SrMn4O7 (C2/c)

The starting structure is that of CaAl4O7 (C2/c), with Al replaced by Mn, and Ca replaced by Sr.

Method
VASP relaxed the atoms and the lattice in PBE+U, with PBE PAW potentials (O, Mn_pv, Sr_sv), a 520 eV cutoff, Gaussian smearing of 0.05 eV, U = 3.9 eV on Mn d and 3×3×5 k-points along the computed cell's own vectors. r2SCAN was run once at that geometry, with no U, from the same starting spins. The spins are collinear and spin–orbit coupling is left out, so no moment has an orbital part. An atom's moment is the part within a sphere round it, so the atoms' moments needn't add up to the cell's. In a test, such moments on V to Ni lay typically 0.2 to 0.4 μB from measured ordered moments. In a test, a search of spin orders like the one below ended with antiparallel spins for three in four known antiferromagnets, and with parallel ones for seven in eight ferromagnets.

Computing times, on virtual CPUs of a shared server
Method | k-points | Work | Runs | Total CPU time
PBE+U (VASP) | 3×3×5 | 1 cell of 24 atoms, relaxed | 6 | 5.2 h
r2SCAN (VASP) | 3×3×5 | 1 cell of 24 atoms, fixed geometry | 1 | 1.7 h
A total includes any relaxation, mostly from another method's geometry, and further runs for band edges, spin states, other properties or references, whose cells and meshes can differ.

A machine-learned potential finds that the relaxed structure, once disturbed, distorts and gains about 48 meV per atom or more. In a metal, r2SCAN tends to overstate moments. The PBE+U formation energy is against the pure elements, each relaxed by the same method but with no U on Mn. It includes the fitted corrections of Wang et al. (2021) that the Materials Project uses: −0.687 eV for each O and −1.668 eV for each Mn. In a test on known compounds, such values lay typically 0.05 eV per atom from measured enthalpies, and over 0.18 in one case of ten. It doesn't show whether the crystal is stable against other compounds.

Results
Property | Method and value
Net spin moment of the 24-atom cell | PBE+U gives 32.00 μB, r2SCAN gives 31.98 μB
Formation energy | PBE+U gives −2.073 eV/atom
Volume | PBE+U gives 15.65 Å³ per atom

In PBE+U the state given has parallel spins, and no gap or one of under 0.1 eV. Its spins started with sizes of 5 μB on Mn. The crystal was first relaxed from a start with parallel spins, and two other patterns of signs were then tried at that geometry. The first state is the one given. The nearest other had antiparallel spins that cancel, and lay 93 meV per atom of Mn above it. An order that wasn't tried may lie lower. The relaxation kept the symmetry of the atoms and their starting spins. Any distortions of under 0.02 Å were then averaged out.

Structure
The crystal is monoclinic (C2/c). Its 24-atom cell in extended XYZ format, in Å:
24
Lattice="7.1974 -5.042 -0.1765 7.1974 5.042 -0.1765 -1.8736 0 5.2212" pbc="T T T"
O 8 0.493 4.918
O 3.584 0.493 2.56
O 4.521 -0.493 -0.05
O 8.937 -0.493 2.308
O 7.655 2.588 3.134
O 3.929 2.588 4.345
O 4.866 -2.588 1.734
O 8.592 -2.588 0.524
O 1.588 -0.38 0.286
O 11.87 -0.38 1.972
O 6.729 0.515 1.129
O 5.792 -0.515 3.739
O 0.651 0.38 2.896
O 10.933 0.38 4.583
Mn 7.495 0.686 3.062
Mn 4.09 0.686 4.417
Mn 5.026 -0.686 1.806
Mn 8.431 -0.686 0.452
Mn 1.016 -0.982 4.311
Mn 10.568 -0.982 3.168
Mn 11.505 0.982 0.558
Mn 1.953 0.982 1.7
Sr 5.792 -3.606 3.739
Sr 6.729 3.606 1.129

Spin moments in μB, in the same order of atoms:
PBE+U: −0.10 −0.10 −0.10 −0.10 −0.08 −0.08 −0.08 −0.08 −0.07 −0.07 −0.01 −0.01 −0.07 −0.07 4.05 4.05 4.05 4.05 3.90 3.90 3.90 3.90 0.01 0.01
r2SCAN: −0.02 −0.02 −0.02 −0.02 0.00 0.00 0.00 0.00 0.02 0.02 0.08 0.08 0.02 0.02 3.89 3.89 3.89 3.89 3.70 3.70 3.70 3.70 0.01 0.01